Relaxed structures: InAlSb2

Biaxial strain was applied to InAlSb2 in the (001) plane. Positive strain is tensile. The atoms and the rest of the lattice relaxed, so that the only stress is the imposed one.

InAlSb2 (P-4m2), +0.5% biaxial strain in the (001) plane, relaxed in PBEsol (ABINIT):
{"group": "P-4m2", "cell": {"a": 4.504, "c": 6.288}, "sites": [["Al", "1a", 0, 0, 0], ["In", "1c", 0.5, 0.5, 0.5], ["Sb", "2g", 0, 0.5, 0.2334]]}

InAlSb2 (P-4m2), +1% biaxial strain in the (001) plane, relaxed in PBEsol (ABINIT):
{"group": "P-4m2", "cell": {"a": 4.526, "c": 6.254}, "sites": [["Al", "1a", 0, 0, 0], ["In", "1c", 0.5, 0.5, 0.5], ["Sb", "2g", 0, 0.5, 0.2333]]}

InAlSb2 (P-4m2), +1.5% biaxial strain in the (001) plane, relaxed in PBEsol (ABINIT):
{"group": "P-4m2", "cell": {"a": 4.549, "c": 6.219}, "sites": [["Al", "1a", 0, 0, 0], ["In", "1c", 0.5, 0.5, 0.5], ["Sb", "2g", 0, 0.5, 0.2332]]}

InAlSb2 (P-4m2), +1.5% biaxial strain in the (001) plane, other dimensions held, relaxed in PBEsol (ABINIT):
{"group": "P-4m2", "cell": {"a": 4.549, "c": 6.322}, "sites": [["Al", "1a", 0, 0, 0], ["In", "1c", 0.5, 0.5, 0.5], ["Sb", "2g", 0, 0.5, 0.2336]]}
